Relaxed structures: MgI2

Sheets with different numbers of (0001) layers were taken from layered MgI2, stacked as in the bulk. Each sheet stands free in vacuum, and its atoms and in-plane lattice relaxed.

MgI2 (P-3m1), relaxed in r2SCAN+D3(BJ) (VASP):
{"group": "P-3m1", "cell": {"a": 4.149, "c": 6.899}, "sites": [["I", "2d", "1/3", "2/3", 0.2413], ["Mg", "1a", 0, 0, 0]]}

A sheet of MgI2 (P-3m1), 1 layer, relaxed in r2SCAN+D3(BJ) (VASP):
3
Lattice="4.1543 0 0 -2.0771 3.5977 0 0 0 16.3521" pbc="T T F"
I 2.077 1.199 6.507
Mg 0 0 8.176
I 0 2.398 9.845

A sheet of MgI2 (P-3m1), 2 layers, relaxed in r2SCAN+D3(BJ) (VASP):
6
Lattice="4.1514 0 0 -2.0757 3.5952 0 0 0 23.1776" pbc="T T F"
I 2.076 1.198 6.461
Mg 0 0 8.13
I 0 2.397 9.796
I 2.076 1.198 13.382
Mg 0 0 15.048
I 0 2.397 16.716

A sheet of MgI2 (P-3m1), 3 layers, relaxed in r2SCAN+D3(BJ) (VASP):
9
Lattice="4.1504 0 0 -2.0752 3.5943 0 0 0 30.0032" pbc="T T F"
I 2.075 1.198 6.42
Mg 0 0 8.089
I 0 2.396 9.755
I 2.075 1.198 13.337
Mg 0 0 15.002
I 0 2.396 16.667
I 2.075 1.198 20.248
Mg 0 0 21.914
I 0 2.396 23.583
